Relaxed structures: RuCu8Al3

The amount of Au in RuCu8Al3 was varied, by putting it in place of one Cu atom (site 1 of 8) in cells of 48 and 12 atoms. In each cell the atoms and the lattice relaxed.

RuCu8Al3 (P3m1), relaxed in LDA (GPAW):
{"group": "P3m1", "cell": {"a": 4.063, "c": 9.94}, "sites": [["Al", "1a", 0, 0, 0.6673], ["Al", "1b", "1/3", "2/3", 0.0003], ["Al", "1c", "2/3", "1/3", 0.3323], ["Cu", "1a", 0, 0, 0.1764], ["Cu", "1a", 0, 0, 0.4213], ["Cu", "1b", "1/3", "2/3", 0.2514], ["Cu", "1b", "1/3", "2/3", 0.4999], ["Cu", "1b", "1/3", "2/3", 0.7512], ["Cu", "1c", "2/3", "1/3", 0.0798], ["Cu", "1c", "2/3", "1/3", 0.5784], ["Cu", "1c", "2/3", "1/3", 0.8229], ["Ru", "1a", 0, 0, 0.9189]]}

RuCu8Al3 (P3m1), relaxed in r2SCAN+SOC (our DFT code):
{"group": "P3m1", "cell": {"a": 4.112, "c": 10.055}, "sites": [["Al", "1a", 0, 0, 0.6681], ["Al", "1b", "1/3", "2/3", 0.9987], ["Al", "1c", "2/3", "1/3", 0.333], ["Cu", "1a", 0, 0, 0.1765], ["Cu", "1a", 0, 0, 0.4216], ["Cu", "1b", "1/3", "2/3", 0.2502], ["Cu", "1b", "1/3", "2/3", 0.499], ["Cu", "1b", "1/3", "2/3", 0.7502], ["Cu", "1c", "2/3", "1/3", 0.0806], ["Cu", "1c", "2/3", "1/3", 0.5794], ["Cu", "1c", "2/3", "1/3", 0.8236], ["Ru", "1a", 0, 0, 0.9191]]}

RuCu8Al3 (P3m1), relaxed in HSE06 (our DFT code):
{"group": "P3m1", "cell": {"a": 4.151, "c": 10.11}, "sites": [["Al", "1a", 0, 0, 0.6719], ["Al", "1b", "1/3", "2/3", 0.9936], ["Al", "1c", "2/3", "1/3", 0.334], ["Cu", "1a", 0, 0, 0.1771], ["Cu", "1a", 0, 0, 0.4236], ["Cu", "1b", "1/3", "2/3", 0.2475], ["Cu", "1b", "1/3", "2/3", 0.497], ["Cu", "1b", "1/3", "2/3", 0.7488], ["Cu", "1c", "2/3", "1/3", 0.0804], ["Cu", "1c", "2/3", "1/3", 0.5805], ["Cu", "1c", "2/3", "1/3", 0.8256], ["Ru", "1a", 0, 0, 0.9201]]}

Au substituting for Cu (site 1 of 8) in RuCu8Al3 (P3m1), 3.12% Au, relaxed in r2SCAN (our DFT code):
{"group": "P3m1", "cell": {"a": 8.247, "c": 10.115}, "sites": [["Al", "1a", 0, 0, 0.6752], ["Al", "1b", "1/3", "2/3", 0.3463], ["Al", "1c", "2/3", "1/3", 0.0031], ["Al", "3d", 0.1685, 0.337, 0.9955], ["Al", "3d", 0.3293, 0.1647, 0.3306], ["Al", "3d", 0.5024, 0.0047, 0.6658], ["Au", "1a", 0, 0, 0.1886], ["Cu", "1a", 0, 0, 0.4409], ["Cu", "1b", "1/3", "2/3", 0.0877], ["Cu", "1b", "1/3", "2/3", 0.5914], ["Cu", "1b", "1/3", "2/3", 0.8321], ["Cu", "1c", "2/3", "1/3", 0.2583], ["Cu", "1c", "2/3", "1/3", 0.5068], ["Cu", "1c", "2/3", "1/3", 0.7551], ["Cu", "3d", 0.169, 0.3381, 0.7486], ["Cu", "3d", 0.1704, 0.3408, 0.4981], ["Cu", "3d", 0.1766, 0.3531, 0.2502], ["Cu", "3d", 0.3291, 0.1645, 0.5757], ["Cu", "3d", 0.3317, 0.1658, 0.8194], ["Cu", "3d", 0.3362, 0.1681, 0.0737], ["Cu", "3d", 0.5031, 0.0062, 0.418], ["Cu", "3d", 0.5038, 0.0077, 0.1731], ["Ru", "1a", 0, 0, 0.9178], ["Ru", "3d", 0.5015, 0.0031, 0.917]]}

Au substituting for Cu (site 1 of 8) in RuCu8Al3 (P3m1), 3.12% Au, relaxed in PBEsol (our DFT code):
{"group": "P3m1", "cell": {"a": 8.217, "c": 10.113}, "sites": [["Al", "1a", 0, 0, 0.6756], ["Al", "1b", "1/3", "2/3", 0.3528], ["Al", "1c", "2/3", "1/3", 0.0133], ["Al", "3d", 0.1697, 0.3395, 0.995], ["Al", "3d", 0.3259, 0.163, 0.3269], ["Al", "3d", 0.5046, 0.0092, 0.6646], ["Au", "1a", 0, 0, 0.1882], ["Cu", "1a", 0, 0, 0.4411], ["Cu", "1b", "1/3", "2/3", 0.0927], ["Cu", "1b", "1/3", "2/3", 0.5989], ["Cu", "1b", "1/3", "2/3", 0.8391], ["Cu", "1c", "2/3", "1/3", 0.2693], ["Cu", "1c", "2/3", "1/3", 0.5167], ["Cu", "1c", "2/3", "1/3", 0.7646], ["Cu", "3d", 0.1709, 0.3418, 0.7483], ["Cu", "3d", 0.1721, 0.3442, 0.4976], ["Cu", "3d", 0.1783, 0.3566, 0.2497], ["Cu", "3d", 0.326, 0.163, 0.5715], ["Cu", "3d", 0.3292, 0.1646, 0.8158], ["Cu", "3d", 0.3322, 0.1661, 0.0693], ["Cu", "3d", 0.5056, 0.0112, 0.4164], ["Cu", "3d", 0.5063, 0.0125, 0.1717], ["Ru", "1a", 0, 0, 0.918], ["Ru", "3d", 0.5034, 0.0068, 0.9164]]}

Au substituting for Cu (site 1 of 8) in RuCu8Al3 (P3m1), 3.12% Au, relaxed in r2SCAN+SOC (our DFT code):
{"group": "P3m1", "cell": {"a": 8.244, "c": 10.118}, "sites": [["Al", "1a", 0, 0, 0.675], ["Al", "1b", "1/3", "2/3", 0.3466], ["Al", "1c", "2/3", "1/3", 0.0042], ["Al", "3d", 0.1686, 0.3372, 0.9956], ["Al", "3d", 0.3287, 0.1644, 0.3301], ["Al", "3d", 0.5025, 0.0051, 0.6657], ["Au", "1a", 0, 0, 0.1884], ["Cu", "1a", 0, 0, 0.4406], ["Cu", "1b", "1/3", "2/3", 0.0881], ["Cu", "1b", "1/3", "2/3", 0.592], ["Cu", "1b", "1/3", "2/3", 0.8326], ["Cu", "1c", "2/3", "1/3", 0.2595], ["Cu", "1c", "2/3", "1/3", 0.5078], ["Cu", "1c", "2/3", "1/3", 0.7561], ["Cu", "3d", 0.1692, 0.3384, 0.7487], ["Cu", "3d", 0.1706, 0.3411, 0.4981], ["Cu", "3d", 0.1766, 0.3532, 0.2502], ["Cu", "3d", 0.3289, 0.1644, 0.5752], ["Cu", "3d", 0.3314, 0.1657, 0.8189], ["Cu", "3d", 0.3357, 0.1678, 0.0733], ["Cu", "3d", 0.5034, 0.0067, 0.4178], ["Cu", "3d", 0.504, 0.0081, 0.173], ["Ru", "1a", 0, 0, 0.9177], ["Ru", "3d", 0.5017, 0.0034, 0.917]]}

Au substituting for Cu (site 1 of 8) in RuCu8Al3 (P3m1), 3.12% Au, relaxed in HSE06 (our DFT code):
{"group": "P3m1", "cell": {"a": 8.324, "c": 10.163}, "sites": [["Al", "1a", 0, 0, 0.6774], ["Al", "1b", "1/3", "2/3", 0.3428], ["Al", "1c", "2/3", "1/3", 0.9944], ["Al", "3d", 0.1676, 0.3353, 0.9919], ["Al", "3d", 0.3299, 0.165, 0.3322], ["Al", "3d", 0.5009, 0.0019, 0.6702], ["Au", "1a", 0, 0, 0.1891], ["Cu", "1a", 0, 0, 0.4419], ["Cu", "1b", "1/3", "2/3", 0.0836], ["Cu", "1b", "1/3", "2/3", 0.5878], ["Cu", "1b", "1/3", "2/3", 0.8297], ["Cu", "1c", "2/3", "1/3", 0.252], ["Cu", "1c", "2/3", "1/3", 0.501], ["Cu", "1c", "2/3", "1/3", 0.7499], ["Cu", "3d", 0.168, 0.336, 0.7484], ["Cu", "3d", 0.1696, 0.3393, 0.4973], ["Cu", "3d", 0.1754, 0.3507, 0.2486], ["Cu", "3d", 0.3313, 0.1657, 0.5778], ["Cu", "3d", 0.333, 0.1665, 0.8227], ["Cu", "3d", 0.3373, 0.1687, 0.0751], ["Cu", "3d", 0.502, 0.004, 0.4205], ["Cu", "3d", 0.5027, 0.0054, 0.174], ["Ru", "1a", 0, 0, 0.9183], ["Ru", "3d", 0.5007, 0.0014, 0.9185]]}

Au substituting for Cu (site 1 of 8) in RuCu8Al3 (P3m1), 12.5% Au, relaxed in r2SCAN (our DFT code):
12
Lattice="-2.0709 -3.5869 0 -2.0709 3.5869 0 0 0 -10.3621" pbc="T T T"
Al 0 0 -10.297
Ru -2.071 -1.196 -9.434
Cu -2.071 1.196 -8.438
Cu 0 0 -7.799
Al -2.071 -1.196 -6.917
Cu -2.071 1.196 -5.969
Cu 0 0 -5.293
Cu -2.071 -1.196 -4.451
Al -2.071 1.196 -3.475
Cu 0 0 -2.829
Au -2.071 -1.196 -1.835
Cu -2.071 1.196 -0.618

Au substituting for Cu (site 1 of 8) in RuCu8Al3 (P3m1), 12.5% Au, relaxed in PBEsol (our DFT code):
12
Lattice="-2.064 -3.575 0 -2.064 3.575 0 0 0 -10.3312" pbc="T T T"
Al 0 0 -10.3
Ru -2.064 -1.192 -9.405
Cu -2.064 1.192 -8.4
Cu 0 0 -7.804
Al -2.064 -1.192 -6.892
Cu -2.064 1.192 -5.928
Cu 0 0 -5.298
Cu -2.064 -1.192 -4.43
Al -2.064 1.192 -3.436
Cu 0 0 -2.838
Au -2.064 -1.192 -1.822
Cu -2.064 1.192 -0.6

Au substituting for Cu (site 1 of 8) in RuCu8Al3 (P3m1), 12.5% Au, relaxed in LDA (GPAW):
12
Lattice="-2.045 -3.542 0 -2.045 3.542 0 0 0 -10.2727" pbc="T T T"
Al 0 0 -10.248
Ru -2.045 -1.181 -9.343
Cu -2.045 1.181 -8.334
Cu 0 0 -7.768
Al -2.045 -1.181 -6.846
Cu -2.045 1.181 -5.885
Cu 0 0 -5.287
Cu -2.045 -1.181 -4.409
Al -2.045 1.181 -3.415
Cu 0 0 -2.858
Au -2.045 -1.181 -1.809
Cu -2.045 1.181 -0.571

Au substituting for Cu (site 1 of 8) in RuCu8Al3 (P3m1), 12.5% Au, relaxed in r2SCAN+SOC (our DFT code):
12
Lattice="-2.0705 -3.5862 0 -2.0705 3.5862 0 0 0 -10.3517" pbc="T T T"
Al 0 0 -10.294
Ru -2.07 -1.195 -9.428
Cu -2.07 1.195 -8.429
Cu 0 0 -7.794
Al -2.07 -1.195 -6.911
Cu -2.07 1.195 -5.958
Cu 0 0 -5.287
Cu -2.07 -1.195 -4.446
Al -2.07 1.195 -3.462
Cu 0 0 -2.819
Au -2.07 -1.195 -1.835
Cu -2.07 1.195 -0.623

Au substituting for Cu (site 1 of 8) in RuCu8Al3 (P3m1), 12.5% Au, relaxed in HSE06 (our DFT code):
12
Lattice="-2.0909 -3.6215 0 -2.0909 3.6215 0 0 0 -10.3785" pbc="T T T"
Al 0 0 -10.27
Ru -2.091 -1.207 -9.469
Cu -2.091 1.207 -8.483
Cu 0 0 -7.795
Al -2.091 -1.207 -6.967
Cu -2.091 1.207 -5.986
Cu 0 0 -5.27
Cu -2.091 -1.207 -4.478
Al -2.091 1.207 -3.47
Cu 0 0 -2.771
Au -2.091 -1.207 -1.852
Cu -2.091 1.207 -0.649
